Relaxed structures: Fe3Ni4

Films of Fe3Ni4 were cut with (001), (010) or (110) faces. Each has the bulk's composition, and bare surfaces. Indices refer to the conventional cell of the ordered crystal (Immm). On the cubic axes of the simpler crystal in which Fe and Ni aren't told apart, (001) is of the type {110}, (010) is of the type {100} and (110) is of the type {111}. The in-plane lattice was held at the bulk's, and all atoms relaxed.

Fe3Ni4 (Immm), spin-polarized, relaxed in PBEsol:
{"group": "Immm", "cell": {"a": 2.471, "b": 3.503, "c": 17.336}, "sites": [["Fe", "2a", 0, 0, 0], ["Fe", "4i", 0, 0, 0.1438], ["Ni", "4i", 0, 0, 0.2863], ["Ni", "4i", 0, 0, 0.429]]}

The (001) surface of Fe3Ni4 (Immm), 8.7 Å film, spin-polarized, relaxed in r2SCAN:
7
Lattice="3.4875 0 0 0 2.5095 0 0 0 20.4112" pbc="T T F"
Ni 0 0 6.484
Fe 1.744 1.255 7.606
Ni 0 0 8.939
Fe 1.744 1.255 10.206
Ni 0 0 11.473
Fe 1.744 1.255 12.805
Ni 0 0 13.927

The (001) surface of Fe3Ni4 (Immm), 8.7 Å film, spin-polarized, relaxed in PBEsol:
7
Lattice="3.5032 0 0 0 2.4706 0 0 0 20.4112" pbc="T T F"
Ni 0 0 6.573
Fe 1.752 1.235 7.704
Ni 0 0 8.976
Fe 1.752 1.235 10.206
Ni 0 0 11.435
Fe 1.752 1.235 12.707
Ni 0 0 13.838

The (010) surface of Fe3Ni4 (Immm), 8.8 Å film, spin-polarized, relaxed in r2SCAN:
35
Lattice="17.7575 0 0 0 2.5095 0 0 0 20.0017" pbc="T T F"
Fe 8.879 1.255 6.44
Fe 6.376 1.255 6.547
Fe 11.382 1.255 6.547
Ni 1.285 1.255 6.612
Ni 3.793 1.255 6.581
Ni 13.964 1.255 6.581
Ni 16.473 1.255 6.612
Fe 0 0 8.247
Ni 5.103 0 8.23
Ni 7.638 0 8.234
Ni 10.119 0 8.234
Ni 12.654 0 8.23
Fe 2.603 0 8.27
Fe 15.155 0 8.27
Ni 1.281 1.255 10.001
Ni 3.852 1.255 10.001
Fe 6.347 1.255 10.001
Fe 8.879 1.255 10.001
Fe 11.411 1.255 10.001
Ni 13.905 1.255 10.001
Ni 16.477 1.255 10.001
Fe 2.603 0 11.732
Fe 15.155 0 11.732
Fe 0 0 11.755
Ni 5.103 0 11.772
Ni 7.638 0 11.768
Ni 10.119 0 11.768
Ni 12.654 0 11.772
Ni 1.285 1.255 13.39
Ni 3.793 1.255 13.421
Ni 13.964 1.255 13.421
Ni 16.473 1.255 13.39
Fe 6.376 1.255 13.455
Fe 11.382 1.255 13.455
Fe 8.879 1.255 13.562

The (010) surface of Fe3Ni4 (Immm), 8.8 Å film, spin-polarized, relaxed in PBEsol:
35
Lattice="17.3357 0 0 0 2.4706 0 0 0 20.0017" pbc="T T F"
Fe 6.19 1.235 6.531
Fe 8.668 1.235 6.468
Fe 11.146 1.235 6.531
Ni 1.246 1.235 6.566
Ni 3.714 1.235 6.564
Ni 13.622 1.235 6.564
Ni 16.09 1.235 6.566
Fe 0 0 8.232
Ni 4.969 0 8.242
Ni 7.447 0 8.231
Ni 9.889 0 8.231
Ni 12.366 0 8.242
Fe 2.493 0 8.253
Fe 14.843 0 8.253
Ni 1.234 1.235 10.001
Ni 3.718 1.235 10.001
Fe 6.19 1.235 10.001
Fe 8.668 1.235 10.001
Fe 11.146 1.235 10.001
Ni 13.618 1.235 10.001
Ni 16.101 1.235 10.001
Fe 2.493 0 11.749
Fe 14.843 0 11.749
Fe 0 0 11.77
Ni 4.969 0 11.759
Ni 7.447 0 11.771
Ni 9.889 0 11.771
Ni 12.366 0 11.759
Ni 1.246 1.235 13.435
Ni 3.714 1.235 13.437
Ni 13.622 1.235 13.437
Ni 16.09 1.235 13.435
Fe 6.19 1.235 13.471
Fe 8.668 1.235 13.534
Fe 11.146 1.235 13.471

The (110) surface of Fe3Ni4 (Immm), 10.1 Å film, spin-polarized, relaxed in r2SCAN:
35
Lattice="9.1348 0.0458 0 -1.0313 4.1708 0 0 0 21.0813" pbc="T T F"
Fe 6.286 0.611 6.421
Fe -0.29 1.173 6.431
Fe 2.257 1.827 6.421
Ni 3.898 0.054 6.543
Ni 4.63 2.448 6.543
Ni 7.085 3.019 6.527
Ni 0.428 3.585 6.527
Ni 7.732 0.446 8.448
Ni 1.055 1.008 8.448
Ni 3.507 1.567 8.503
Fe 5.942 2.169 8.523
Fe -0.688 2.783 8.53
Fe 1.835 3.366 8.523
Ni 4.27 3.968 8.503
Fe 2.477 0.609 10.541
Ni 4.916 1.212 10.541
Ni 7.388 1.823 10.541
Ni 0.717 2.386 10.541
Ni 3.189 2.998 10.541
Fe 5.628 3.601 10.541
Fe -1.03 4.167 10.541
Ni 3.835 0.241 12.578
Fe 6.27 0.843 12.558
Fe -0.341 1.381 12.552
Fe 2.163 2.04 12.558
Ni 4.598 2.642 12.578
Ni 7.051 3.201 12.634
Ni 0.374 3.763 12.634
Ni 3.476 1.761 14.539
Ni 4.208 4.155 14.539
Ni 7.678 0.624 14.555
Ni 1.02 1.19 14.555
Fe 5.848 2.382 14.66
Fe -0.739 2.99 14.65
Fe 1.819 3.599 14.66

The (110) surface of Fe3Ni4 (Immm), 10.1 Å film, spin-polarized, relaxed in PBEsol:
35
Lattice="8.9289 -0.0002 0 -1.029 4.1614 0 0 0 21.0813" pbc="T T F"
Fe 6.144 0.747 6.513
Fe -0.335 1.354 6.5
Fe 2.116 1.959 6.513
Ni 6.875 3.14 6.534
Ni 0.354 3.736 6.534
Ni 3.774 0.175 6.559
Ni 4.479 2.557 6.559
Ni 7.56 0.419 8.504
Ni 1.015 1.009 8.504
Ni 3.415 1.59 8.526
Fe 5.816 2.181 8.523
Fe -0.69 2.789 8.507
Fe 1.737 3.381 8.523
Ni 4.137 3.977 8.526
Fe 2.409 0.592 10.541
Ni 4.817 1.187 10.541
Ni 7.223 1.782 10.541
Ni 0.679 2.372 10.541
Ni 3.085 2.967 10.541
Fe 5.493 3.562 10.541
Fe -1.028 4.158 10.541
Ni 3.764 0.177 12.556
Fe 6.165 0.773 12.559
Fe -0.337 1.365 12.574
Fe 2.085 1.973 12.559
Ni 4.487 2.564 12.556
Ni 6.886 3.145 12.577
Ni 0.342 3.734 12.577
Ni 7.548 0.418 14.547
Ni 1.027 1.014 14.547
Ni 3.423 1.597 14.522
Ni 4.127 3.979 14.522
Fe 5.786 2.195 14.568
Fe -0.692 2.8 14.581
Fe 1.758 3.407 14.568
